Relaxed structures: ScInAlN3

Shear strain was applied to ScInAlN3 between [1-100] and [0001]. The strain is the decrease of the right angle between them, in hundredths of a radian. Only the atoms relaxed in the strained cells.

ScInAlN3 (P3m1), relaxed in PBE (VASP):
{"group": "P3m1", "cell": {"a": 3.143, "c": 15.441}, "sites": [["Al", "1a", 0, 0, 0.5011], ["Al", "1b", "1/3", "2/3", 0.1695], ["In", "1a", 0, 0, 0.0037], ["In", "1c", "2/3", "1/3", 0.3352], ["N", "1a", 0, 0, 0.2414], ["N", "1a", 0, 0, 0.7448], ["N", "1b", "1/3", "2/3", 0.4298], ["N", "1b", "1/3", "2/3", 0.9126], ["N", "1c", "2/3", "1/3", 0.0982], ["N", "1c", "2/3", "1/3", 0.5745], ["Sc", "1b", "1/3", "2/3", 0.6592], ["Sc", "1c", "2/3", "1/3", 0.8299]]}

ScInAlN3 (P3m1), +1.8% shear strain between [1-100] and [0001], relaxed in PBE (VASP):
{"group": "Cm", "cell": {"a": 5.444, "b": 3.143, "c": 15.442, "beta": 91.03}, "sites": [["Al", "2a", 0.1668, 0.5, 0.1695], ["Al", "2a", 0.4992, 0.5, 0.5011], ["In", "2a", 0.0014, 0, 0.0037], ["In", "2a", 0.3329, 0, 0.3352], ["N", "2a", 0.0005, 0, 0.7448], ["N", "2a", 0.0006, 0, 0.2414], ["N", "2a", 0.165, 0.5, 0.4298], ["N", "2a", 0.1696, 0.5, 0.9126], ["N", "2a", 0.3311, 0, 0.5745], ["N", "2a", 0.3321, 0, 0.0983], ["Sc", "2a", 0.1657, 0.5, 0.6592], ["Sc", "2a", 0.3353, 0, 0.8299]]}

ScInAlN3 (P3m1), +3.6% shear strain between [1-100] and [0001], relaxed in PBE (VASP):
{"group": "Cm", "cell": {"a": 5.445, "b": 3.143, "c": 15.444, "beta": 92.06}, "sites": [["Al", "2a", 0.167, 0.5, 0.1694], ["Al", "2a", 0.4982, 0.5, 0.5011], ["In", "2a", 0.0029, 0, 0.0036], ["In", "2a", 0.3325, 0, 0.3352], ["N", "2a", 0.0009, 0, 0.7448], ["N", "2a", 0.0012, 0, 0.2414], ["N", "2a", 0.1632, 0.5, 0.4299], ["N", "2a", 0.1725, 0.5, 0.9126], ["N", "2a", 0.3288, 0, 0.5746], ["N", "2a", 0.3309, 0, 0.0984], ["Sc", "2a", 0.1646, 0.5, 0.6592], ["Sc", "2a", 0.3373, 0, 0.8298]]}

ScInAlN3 (P3m1), +5.4% shear strain between [1-100] and [0001], relaxed in PBE (VASP):
{"group": "Cm", "cell": {"a": 5.446, "b": 3.143, "c": 15.447, "beta": 93.09}, "sites": [["Al", "2a", 0.167, 0.5, 0.1694], ["Al", "2a", 0.497, 0.5, 0.501], ["In", "2a", 0.0048, 0, 0.0035], ["In", "2a", 0.3321, 0, 0.3351], ["N", "2a", 0.0014, 0, 0.7448], ["N", "2a", 0.0016, 0, 0.2414], ["N", "2a", 0.1614, 0.5, 0.4301], ["N", "2a", 0.1758, 0.5, 0.9124], ["N", "2a", 0.3263, 0, 0.5748], ["N", "2a", 0.3296, 0, 0.0986], ["Sc", "2a", 0.1635, 0.5, 0.6592], ["Sc", "2a", 0.3395, 0, 0.8297]]}
